Relaxed structures: HfPtSi

In HfPtSi, one Si atom in 8 was replaced by Mn, Fe or Cu. All runs used one cell of 24 atoms, in which the atoms and the lattice relaxed.

HfPtSi (Pnma), relaxed in r2SCAN+rVV10:
{"group": "Pnma", "cell": {"a": 6.551, "b": 3.87, "c": 7.511}, "sites": [["Hf", "4c", 0.0252, 0.25, 0.1765], ["Pt", "4c", 0.1451, 0.25, 0.5653], ["Si", "4c", 0.2385, 0.75, 0.3773]]}

Mn substituting for Si in HfPtSi (Pnma), 1 in 8, spin-polarized, relaxed in r2SCAN:
24
Lattice="-6.5732 3.9007 -0.0198 6.5732 3.9007 0.0198 -0.0229 -3.9007 -7.5579" pbc="T T T"
Pt -2.381 0.975 -7.09
Pt 4.229 0.975 -7.039
Si -4.858 0.975 -6.661
Si 1.698 0.975 -6.619
Hf -0.185 -0.999 -6.226
Hf -0.185 2.949 -6.226
Hf -3.468 2.934 -5.135
Hf 3.105 2.917 -5.115
Mn -1.518 0.975 -4.714
Si 5.005 0.975 -4.671
Pt 1.015 0.975 -4.258
Pt 0.953 4.876 -4.289
Pt -0.975 -1.014 -3.266
Pt -0.975 2.964 -3.266
Si -5.033 2.915 -2.875
Si 1.54 2.936 -2.855
Hf -3.122 0.975 -2.467
Hf 3.448 0.975 -2.42
Hf 0.144 0.975 -1.347
Hf 0.159 4.876 -1.303
Si -1.739 2.932 -0.922
Si 4.834 2.919 -0.902
Pt -4.269 2.92 -0.525
Pt 2.305 2.931 -0.505

Mn substituting for Si in HfPtSi (Pnma), 1 in 8, spin-polarized, relaxed in PBEsol:
24
Lattice="-6.5178 3.8749 -0.0267 6.5178 3.8749 0.0267 -0.0307 -3.8749 -7.529" pbc="T T T"
Pt -2.367 0.969 -7.062
Pt 4.196 0.969 -7.01
Si -4.852 0.969 -6.637
Si 1.706 0.969 -6.58
Hf -0.211 -0.939 -6.184
Hf -0.211 2.876 -6.184
Hf -3.43 2.89 -5.112
Hf 3.087 2.922 -5.085
Mn -1.55 0.969 -4.719
Si 4.967 0.969 -4.655
Pt 0.932 4.844 -4.271
Pt 0.976 0.969 -4.229
Pt -0.966 -0.988 -3.26
Pt -0.966 2.925 -3.26
Si -4.985 2.893 -2.866
Si 1.532 2.92 -2.839
Hf -3.071 0.969 -2.501
Hf 3.42 0.969 -2.417
Hf 0.151 0.969 -1.339
Hf 0.168 4.844 -1.299
Si -1.73 2.911 -0.927
Si 4.788 2.901 -0.9
Pt -4.235 2.904 -0.519
Pt 2.283 2.908 -0.492

Mn substituting for Si in HfPtSi (Pnma), 1 in 8, spin-polarized, relaxed in r2SCAN+rVV10:
24
Lattice="-6.5528 3.8881 -0.0205 6.5528 3.8881 0.0205 -0.0237 -3.8881 -7.5408" pbc="T T T"
Pt -2.375 0.972 -7.078
Pt 4.213 0.972 -7.023
Si -4.846 0.972 -6.644
Si 1.692 0.972 -6.602
Hf -0.188 -0.992 -6.211
Hf -0.188 2.936 -6.211
Hf -3.459 2.923 -5.123
Hf 3.094 2.909 -5.102
Mn -1.517 0.972 -4.709
Si 4.988 0.972 -4.661
Pt 0.948 4.86 -4.277
Pt 1.007 0.972 -4.246
Pt -0.971 -1.008 -3.26
Pt -0.971 2.952 -3.26
Si -5.016 2.905 -2.867
Si 1.537 2.927 -2.846
Hf -3.109 0.972 -2.464
Hf 3.438 0.972 -2.416
Hf 0.146 0.972 -1.342
Hf 0.16 4.86 -1.301
Si -1.733 2.922 -0.921
Si 4.819 2.91 -0.901
Pt -4.254 2.91 -0.522
Pt 2.299 2.922 -0.502

Fe substituting for Si in HfPtSi (Pnma), 1 in 8, spin-polarized, relaxed in r2SCAN:
24
Lattice="-6.5559 3.896 -0.0294 6.5559 3.896 0.0294 -0.0341 -3.896 -7.5433" pbc="T T T"
Pt -2.38 0.974 -7.084
Pt 4.227 0.974 -7.028
Si -4.876 0.974 -6.649
Si 1.719 0.974 -6.594
Hf -0.206 -0.926 -6.187
Hf -0.206 2.874 -6.187
Hf -3.437 2.913 -5.141
Hf 3.119 2.931 -5.112
Si 5.004 0.974 -4.668
Fe -1.641 0.974 -4.639
Pt 0.947 4.87 -4.286
Pt 0.97 0.974 -4.243
Pt -0.969 -1.011 -3.258
Pt -0.969 2.959 -3.258
Si -5.016 2.912 -2.893
Si 1.54 2.932 -2.864
Hf -3.083 0.974 -2.514
Hf 3.44 0.974 -2.428
Hf 0.152 0.974 -1.34
Hf 0.173 4.87 -1.302
Si -1.745 2.932 -0.917
Si 4.811 2.912 -0.888
Pt -4.27 2.924 -0.535
Pt 2.286 2.92 -0.506

Fe substituting for Si in HfPtSi (Pnma), 1 in 8, spin-polarized, relaxed in PBEsol (doubtful):
24
Lattice="-6.4946 3.8746 -0.0385 6.4946 3.8746 0.0385 -0.0443 -3.8746 -7.5209" pbc="T T T"
Pt -2.376 0.969 -7.077
Pt 4.185 0.969 -6.991
Si -4.873 0.969 -6.643
Si 1.716 0.969 -6.555
Hf -0.246 -0.867 -6.153
Hf -0.246 2.804 -6.153
Hf -3.395 2.856 -5.123
Hf 3.1 2.956 -5.085
Fe -1.624 0.969 -4.662
Si 4.959 0.969 -4.654
Pt 0.925 4.843 -4.275
Pt 0.946 0.969 -4.216
Pt -0.964 -0.992 -3.249
Pt -0.964 2.93 -3.249
Si -4.965 2.892 -2.885
Si 1.529 2.92 -2.846
Hf -3.028 0.969 -2.558
Hf 3.406 0.969 -2.419
Hf 0.15 0.969 -1.331
Hf 0.18 4.843 -1.296
Si -1.734 2.913 -0.922
Si 4.76 2.899 -0.883
Pt -4.235 2.904 -0.533
Pt 2.259 2.908 -0.494

Fe substituting for Si in HfPtSi (Pnma), 1 in 8, spin-polarized, relaxed in r2SCAN+rVV10:
24
Lattice="-6.5361 3.884 -0.0293 6.5361 3.884 0.0293 -0.0339 -3.884 -7.5252" pbc="T T T"
Pt -2.373 0.971 -7.067
Pt 4.213 0.971 -7.013
Si -4.863 0.971 -6.632
Si 1.713 0.971 -6.577
Hf -0.207 -0.922 -6.171
Hf -0.207 2.864 -6.171
Hf -3.427 2.904 -5.128
Hf 3.109 2.922 -5.099
Si 4.988 0.971 -4.659
Fe -1.637 0.971 -4.633
Pt 0.944 4.855 -4.273
Pt 0.965 0.971 -4.232
Pt -0.965 -1.006 -3.252
Pt -0.965 2.948 -3.252
Si -4.999 2.903 -2.884
Si 1.537 2.923 -2.855
Hf -3.072 0.971 -2.508
Hf 3.429 0.971 -2.423
Hf 0.152 0.971 -1.336
Hf 0.173 4.855 -1.3
Si -1.739 2.923 -0.917
Si 4.797 2.903 -0.888
Pt -4.255 2.914 -0.532
Pt 2.281 2.912 -0.503

Cu substituting for Si in HfPtSi (Pnma), 1 in 8, relaxed in r2SCAN:
24
Lattice="-6.5413 3.891 -0.028 6.5413 3.891 0.028 -0.0324 -3.891 -7.5542" pbc="T T T"
Pt -2.396 0.973 -7.132
Pt 4.213 0.973 -7.028
Si -4.859 0.973 -6.655
Si 1.683 0.973 -6.627
Hf -0.218 -0.925 -6.184
Hf -0.218 2.871 -6.184
Hf -3.433 2.946 -5.158
Hf 3.109 2.89 -5.13
Cu -1.586 0.973 -4.731
Si 5.013 0.973 -4.65
Pt 0.989 0.973 -4.262
Pt 1.006 4.864 -4.284
Pt -0.988 -0.981 -3.253
Pt -0.988 2.927 -3.253
Si -5.007 2.915 -2.887
Si 1.534 2.921 -2.859
Hf -3.07 0.973 -2.463
Hf 3.428 0.973 -2.419
Hf 0.152 0.973 -1.336
Hf 0.15 4.864 -1.331
Si -1.733 2.923 -0.912
Si 4.808 2.914 -0.884
Pt -4.26 2.905 -0.528
Pt 2.281 2.932 -0.5

Cu substituting for Si in HfPtSi (Pnma), 1 in 8, relaxed in PBEsol:
24
Lattice="-6.505 3.8704 -0.0288 6.505 3.8704 0.0288 -0.0333 -3.8704 -7.5276" pbc="T T T"
Pt -2.384 0.968 -7.113
Pt 4.181 0.968 -7.015
Si -4.841 0.968 -6.626
Si 1.672 0.968 -6.594
Hf -0.221 -0.92 -6.166
Hf -0.221 2.855 -6.166
Hf -3.42 2.927 -5.138
Hf 3.085 2.878 -5.109
Cu -1.585 0.968 -4.721
Si 4.981 0.968 -4.643
Pt 0.994 4.838 -4.258
Pt 0.974 0.968 -4.236
Pt -0.978 -0.977 -3.251
Pt -0.978 2.912 -3.251
Si -4.975 2.899 -2.871
Si 1.53 2.907 -2.842
Hf -3.048 0.968 -2.46
Hf 3.412 0.968 -2.415
Hf 0.159 0.968 -1.327
Hf 0.156 4.838 -1.323
Si -1.72 2.907 -0.915
Si 4.785 2.898 -0.886
Pt -4.231 2.891 -0.518
Pt 2.274 2.915 -0.489

Cu substituting for Si in HfPtSi (Pnma), 1 in 8, relaxed in r2SCAN+rVV10:
24
Lattice="-6.5208 3.8792 -0.0276 6.5208 3.8792 0.0276 -0.0319 -3.8792 -7.5353" pbc="T T T"
Pt -2.387 0.97 -7.114
Pt 4.198 0.97 -7.012
Si -4.846 0.97 -6.637
Si 1.677 0.97 -6.608
Hf -0.218 -0.921 -6.169
Hf -0.218 2.861 -6.169
Hf -3.422 2.936 -5.144
Hf 3.098 2.882 -5.116
Cu -1.583 0.97 -4.72
Si 4.996 0.97 -4.641
Pt 1.001 4.849 -4.272
Pt 0.983 0.97 -4.25
Pt -0.983 -0.978 -3.248
Pt -0.983 2.917 -3.248
Si -4.989 2.906 -2.877
Si 1.531 2.913 -2.85
Hf -3.059 0.97 -2.459
Hf 3.418 0.97 -2.415
Hf 0.153 0.97 -1.332
Hf 0.15 4.849 -1.328
Si -1.726 2.914 -0.912
Si 4.795 2.905 -0.884
Pt -4.245 2.896 -0.524
Pt 2.276 2.923 -0.497
